Relaxed structures: TiS3

In TiS3, one Ti atom in 8 was replaced by Li, Co or Pd. All runs used one cell of 32 atoms, in which the atoms and the lattice relaxed.

Li substituting for Ti in TiS3 (P21/m), 1 in 8, relaxed in r2SCAN+rVV10:
32
Lattice="-4.9938 6.7684 -0.6388 -4.9938 -6.7684 -0.6388 4.9864 0 9.6151" pbc="T T T"
S -7.371 0.559 0.556
S -4.34 -6.235 0.894
S -4.34 -2.226 0.894
S -4.356 0.917 1.008
S -4.356 4.16 1.008
S -2.377 -2.251 1.195
S -2.38 0.91 1.299
S -2.38 4.167 1.299
Li -3.601 -4.23 2.751
Ti -3.597 -0.916 2.808
Ti -3.595 2.538 2.809
Ti -3.597 5.992 2.808
S -6.188 -0.847 3.27
S -1.117 -4.23 3.913
S -1.194 -0.845 3.909
S -1.276 2.538 3.906
S -3.813 -2.515 4.47
S -3.812 0.846 4.488
S -3.812 4.231 4.488
S 1.181 0.823 5.109
Ti -1.419 -5.912 5.66
Ti -1.419 -2.549 5.66
Ti -1.422 0.853 5.669
Ti -1.422 4.224 5.669
S -2.63 -4.23 6.997
S -2.637 -0.869 6.983
S -2.632 2.538 7.05
S -0.618 -4.23 7.319
S -0.626 -0.839 7.301
S -0.608 2.538 7.288
S -0.626 5.915 7.301
S 2.357 -0.823 7.622

Li substituting for Ti in TiS3 (P21/m), 1 in 8, relaxed in rVV10:
32
Lattice="-5.0498 6.828 -0.5944 -5.0498 -6.828 -0.5944 4.96 0 9.59" pbc="T T T"
S -7.52 0.635 0.612
S -4.463 -6.219 0.908
S -4.463 -2.316 0.908
S -4.478 0.912 1.025
S -4.478 4.209 1.025
S -2.47 -2.342 1.206
S -2.468 0.906 1.309
S -2.468 4.215 1.309
Li -3.699 -4.268 2.782
Ti -3.688 -0.933 2.806
Ti -3.686 2.561 2.822
Ti -3.688 6.054 2.806
S -6.302 -0.855 3.324
S -1.179 -4.268 3.929
S -1.252 -0.852 3.918
S -1.325 2.561 3.922
S -3.893 -2.536 4.519
S -3.891 0.848 4.528
S -3.891 4.273 4.528
S 1.157 0.829 5.113
Ti -1.463 -5.963 5.704
Ti -1.463 -2.572 5.704
Ti -1.464 0.861 5.711
Ti -1.464 4.26 5.711
S -2.684 -4.268 7.056
S -2.683 -0.873 7.052
S -2.686 2.561 7.104
S -0.632 2.561 7.348
S -0.64 -4.268 7.38
S -0.64 -0.847 7.353
S -0.64 5.968 7.353
S 2.367 -0.834 7.646

Co substituting for Ti in TiS3 (P21/m), 1 in 8, spin-polarized, relaxed in r2SCAN+rVV10:
32
Lattice="-4.9493 6.8602 -0.0163 -4.9493 -6.8602 -0.0163 3.803 0 8.8312" pbc="T T T"
S -8.191 0.454 1.235
S -3.242 -2.169 1.251
S -5.278 0.817 1.495
S -5.278 4.328 1.495
S -3.241 0.967 1.57
S -3.241 4.179 1.57
S -5.055 -2.799 1.818
S -0.105 1.084 1.834
Ti -4.233 -0.821 3.002
Ti -4.381 2.573 3.028
Ti -4.233 5.966 3.002
Co -4.596 -4.288 3.49
S -1.921 -4.288 3.888
S -6.752 -0.867 3.938
S -1.803 -0.848 3.954
S -1.822 2.573 4.047
S -4.294 0.88 4.8
S -4.294 4.266 4.8
S -4.303 -2.542 4.874
S 0.646 0.827 4.89
Ti -1.836 -2.595 5.698
Ti -6.786 0.88 5.681
Ti -1.826 0.832 5.778
Ti -1.826 4.313 5.778
S -2.824 -4.288 7.244
S -0.793 -4.288 7.169
S -2.852 -0.904 7.229
S -0.817 -0.882 7.218
S -5.767 -0.833 7.202
S 2.098 -0.811 7.245
S -0.8 2.573 7.244
S -2.832 2.573 7.292

Co substituting for Ti in TiS3 (P21/m), 1 in 8, spin-polarized, relaxed in rVV10:
32
Lattice="-4.9682 6.9556 -0.0267 -4.9682 -6.9556 -0.0267 3.8359 0 8.9046" pbc="T T T"
S -3.224 -2.155 1.196
S -8.192 0.416 1.169
S -5.286 0.846 1.476
S -5.286 4.37 1.476
S -3.212 0.992 1.552
S -3.212 4.225 1.552
S -5.02 -2.851 1.837
S -0.052 1.112 1.864
Ti -4.236 -0.821 2.987
Ti -4.367 2.608 3.02
Ti -4.236 6.038 2.987
Co -4.542 -4.347 3.546
S -1.992 -4.347 3.917
S -6.772 -0.876 3.949
S -1.804 -0.863 3.976
S -1.79 2.608 4.077
S -4.317 0.899 4.818
S -4.317 4.317 4.818
S -4.32 -2.566 4.908
S 0.648 0.827 4.935
Ti -1.856 -6.068 5.757
Ti -1.856 -2.626 5.757
Ti -1.834 0.849 5.828
Ti -1.834 4.368 5.828
S -0.79 -4.347 7.219
S -2.847 -4.347 7.336
S -2.882 -0.912 7.291
S -0.822 -0.893 7.294
S -5.79 -0.846 7.267
S 2.086 -0.827 7.318
S -0.795 2.608 7.304
S -2.855 2.608 7.364

Pd substituting for Ti in TiS3 (P21/m), 1 in 8, relaxed in r2SCAN+rVV10:
32
Lattice="-5.02 6.8498 -0.0111 -5.02 -6.8498 -0.0111 3.8695 0 8.7955" pbc="T T T"
S -3.299 -2.287 1.332
S -8.319 0.575 1.321
S -5.353 0.836 1.541
S -5.353 4.302 1.541
S -5.254 -2.608 1.62
S -3.32 0.933 1.56
S -0.234 0.895 1.631
S -3.32 4.204 1.56
Ti -4.296 -0.838 3.034
Ti -4.296 5.975 3.034
Ti -4.41 2.569 3.065
Pd -4.837 -4.281 3.218
S -1.778 -4.281 3.926
S -6.828 -0.864 3.942
S -1.808 -0.849 3.953
S -1.965 2.569 4.061
S -4.344 -2.541 4.831
S 0.676 0.828 4.842
S -4.314 0.856 4.826
S -4.314 4.281 4.826
Ti -1.808 -2.606 5.687
Ti -6.828 0.894 5.676
Ti -1.825 0.813 5.777
Ti -1.825 4.324 5.777
S -2.806 -4.281 7.215
S -0.77 -4.281 7.191
S -2.849 -0.913 7.216
S -0.81 -0.885 7.222
S -5.83 -0.828 7.211
S 2.171 -0.799 7.227
S -0.782 2.569 7.199
S -2.816 2.569 7.299

Pd substituting for Ti in TiS3 (P21/m), 1 in 8, relaxed in rVV10:
32
Lattice="-5.0685 6.9368 -0.0545 -5.0685 -6.9368 -0.0545 3.9827 0 8.8933" pbc="T T T"
S -8.322 0.546 1.221
S -3.254 -2.28 1.275
S -5.347 0.855 1.498
S -3.286 0.956 1.528
S -3.286 4.247 1.528
S -5.347 4.348 1.498
S -5.231 -2.632 1.565
S -0.162 0.898 1.62
Ti -4.286 -0.843 3.006
Ti -4.406 2.601 3.046
Ti -4.286 6.046 3.006
Pd -4.824 -4.336 3.195
S -1.765 -4.336 3.943
S -6.852 -0.874 3.914
S -1.783 -0.86 3.968
S -1.954 2.601 4.084
S -4.351 -2.561 4.831
S -4.326 0.866 4.825
S -4.326 4.336 4.825
S 0.718 0.826 4.885
Ti -1.802 -2.641 5.724
Ti -6.871 0.907 5.67
Ti -1.818 0.822 5.816
Ti -1.818 4.381 5.816
S -0.759 -4.336 7.247
S -5.877 -0.837 7.237
S -2.824 -4.336 7.265
S -2.876 -0.925 7.251
S -0.809 -0.897 7.291
S 2.193 -0.809 7.306
S -0.769 2.601 7.253
S -2.83 2.601 7.355
